Relaxed structures: Zr8Rh

In Zr8Rh, a fraction x of the Zr atoms was replaced by Ta. Every composition used one cell of 9 atoms with 8 of these sites, and the atoms and the lattice relaxed.

Zr8Rh (I4/mmm), relaxed in r2SCAN+SOC:
{"group": "I4/mmm", "cell": {"a": 10.851, "c": 3.302}, "sites": [["Rh", "2a", 0, 0, 0], ["Zr", "8h", 0.1557, 0.1557, 0.5], ["Zr", "8i", 0, 0.3326, 0]]}

Zr8Rh (I4/mmm), relaxed in HSE12s:
{"group": "I4/mmm", "cell": {"a": 10.863, "c": 3.304}, "sites": [["Rh", "2a", 0, 0, 0], ["Zr", "8h", 0.1548, 0.1548, 0.5], ["Zr", "8i", 0, 0.3334, 0]]}

Zr5Ta3Rh (Imm2), relaxed in PBEsol:
{"group": "Imm2", "cell": {"a": 3.306, "b": 10.125, "c": 10.353}, "sites": [["Rh", "2a", 0, 0, 0.995], ["Ta", "2a", 0, 0, 0.3254], ["Ta", "4d", 0, 0.3443, 0.3471], ["Zr", "2a", 0, 0, 0.6761], ["Zr", "4d", 0, 0.3347, 0.9879], ["Zr", "4d", 0, 0.335, 0.6668]]}

Zr5Ta3Rh (Imm2), relaxed in HSE06:
{"group": "Imm2", "cell": {"a": 3.317, "b": 10.253, "c": 10.543}, "sites": [["Rh", "2a", 0, 0, 0.0039], ["Ta", "2a", 0, 0, 0.6779], ["Ta", "4d", 0, 0.3466, 0.6491], ["Zr", "2a", 0, 0, 0.3225], ["Zr", "4d", 0, 0.3327, 0.3328], ["Zr", "4d", 0, 0.3381, 0.0159]]}

Zr4Ta4Rh (I4/mmm), relaxed in PBEsol:
{"group": "I4/mmm", "cell": {"a": 10.174, "c": 3.248}, "sites": [["Rh", "2a", 0, 0, 0], ["Ta", "8h", 0.1631, 0.1631, 0.5], ["Zr", "8i", 0, 0.322, 0]]}

Zr4Ta4Rh (I4/mmm), relaxed in r2SCAN+SOC:
{"group": "I4/mmm", "cell": {"a": 10.306, "c": 3.258}, "sites": [["Rh", "2a", 0, 0, 0], ["Ta", "8h", 0.1627, 0.1627, 0.5], ["Zr", "8i", 0, 0.3212, 0]]}

Zr4Ta4Rh (I4/mmm), relaxed in HSE06:
{"group": "I4/mmm", "cell": {"a": 10.504, "c": 3.143}, "sites": [["Rh", "2a", 0, 0, 0], ["Ta", "8h", 0.162, 0.162, 0.5], ["Zr", "8i", 0, 0.3215, 0]]}

Zr4Ta4Rh (I4/mmm), relaxed in HSE12s:
{"group": "I4/mmm", "cell": {"a": 10.494, "c": 3.151}, "sites": [["Rh", "2a", 0, 0, 0], ["Ta", "8h", 0.1619, 0.1619, 0.5], ["Zr", "8i", 0, 0.3216, 0]]}

Zr2Ta6Rh (Immm), relaxed in PBEsol:
{"group": "Immm", "cell": {"a": 3.315, "b": 9.827, "c": 9.889}, "sites": [["Rh", "2a", 0, 0, 0], ["Ta", "4i", 0, 0, 0.3167], ["Ta", "8l", 0, 0.3374, 0.3338], ["Zr", "4g", 0, 0.3346, 0]]}

Zr2Ta6Rh (Immm), relaxed in HSE06:
{"group": "Immm", "cell": {"a": 3.337, "b": 9.872, "c": 10.017}, "sites": [["Rh", "2a", 0, 0, 0], ["Ta", "4i", 0, 0, 0.3155], ["Ta", "8l", 0, 0.337, 0.3332], ["Zr", "4g", 0, 0.3371, 0]]}

Ta8Rh (I4/mmm), relaxed in PBEsol:
{"group": "I4/mmm", "cell": {"a": 9.652, "c": 3.305}, "sites": [["Rh", "2a", 0, 0, 0], ["Ta", "8h", 0.1649, 0.1649, 0.5], ["Ta", "8i", 0, 0.3317, 0]]}

Ta8Rh (I4/mmm), relaxed in r2SCAN+SOC:
{"group": "I4/mmm", "cell": {"a": 9.71, "c": 3.328}, "sites": [["Rh", "2a", 0, 0, 0], ["Ta", "8h", 0.1649, 0.1649, 0.5], ["Ta", "8i", 0, 0.3323, 0]]}

Ta8Rh (I4/mmm), relaxed in HSE06:
{"group": "I4/mmm", "cell": {"a": 9.707, "c": 3.331}, "sites": [["Rh", "2a", 0, 0, 0], ["Ta", "8h", 0.1649, 0.1649, 0.5], ["Ta", "8i", 0, 0.3325, 0]]}

Ta8Rh (I4/mmm), relaxed in HSE12s:
{"group": "I4/mmm", "cell": {"a": 9.709, "c": 3.328}, "sites": [["Rh", "2a", 0, 0, 0], ["Ta", "8h", 0.1647, 0.1647, 0.5], ["Ta", "8i", 0, 0.3325, 0]]}
